Monoclinic ScInGe2O7 from first principles

ScInGe2O7 was modelled from ScInSi2O7 (C2; itself made from In2Si2O7 by substitution) by replacing Si by Ge.

Method
Structure relaxed by PBE in our DFT code. Also run on that structure: the hybrid HSE06 (VASP) and r2SCAN (VASP). Relaxed separately: the machine-learned potential MACE-MPA-0.

Computing times, on virtual CPUs of a shared Intel Xeon (Granite Rapids) server
Method | k-points | One run
PBE (our DFT code) | 5×5×6 | 1.7 min on 1 CPU
r2SCAN (VASP) | 5×5×6 | not given
HSE06 (VASP) | 3×3×3 | not given
MACE-MPA-0 | n/a | under 1 s on 1 CPU
One run is the wall time to compute the 11-atom cell from scratch, at fixed geometry with those k-points, plus any analysis of its bands, orbitals and charges, which differs between methods.

Structure
Monoclinic, C2 (No. 5), with a = 6.722 Å, b = 8.869 Å, c = 4.982 Å, β = 103.0°
O 4c (0.223, 0.832, 0.209), 4c (0.249, 0.162, 0.201), 2b (0, 0.038, 1/2), 4c (0.090, 0.496, 0.272)
Ge 4c (0.269, 0.499, 0.595)
Sc 2a (0, 0.685, 0)
In 2a (0, 0.301, 0)

Sc has 6 O at 2.08 to 2.16 Å; In has 6 O at 2.14 to 2.35 Å; Ge has 4 O at 1.76 to 1.79 Å.

Properties
Property | Method and value
Band gap (eV) | PBE gives 2.76, HSE06 gives 4.46, r2SCAN gives 3.35
Formation energy (eV/atom) | PBE gives −2.053, MACE-MPA-0 gives −2.240
Volume per atom (Å³) | PBE gives 13.15, MACE-MPA-0 gives 13.17
Bulk modulus (GPa) | PBE gives 134, MACE-MPA-0 gives 134
Harmonic-mean electron mass (m_e) | PBE gives 0.365
Harmonic-mean hole mass (m_e) | PBE gives 1.53
Shear modulus (GPa) | PBE gives 50, MACE-MPA-0 gives 50

In PBE the gap is direct; the valence edge is mainly O p.

Stability
At 0 K, PBE finds no imaginary vibration at the zone centre.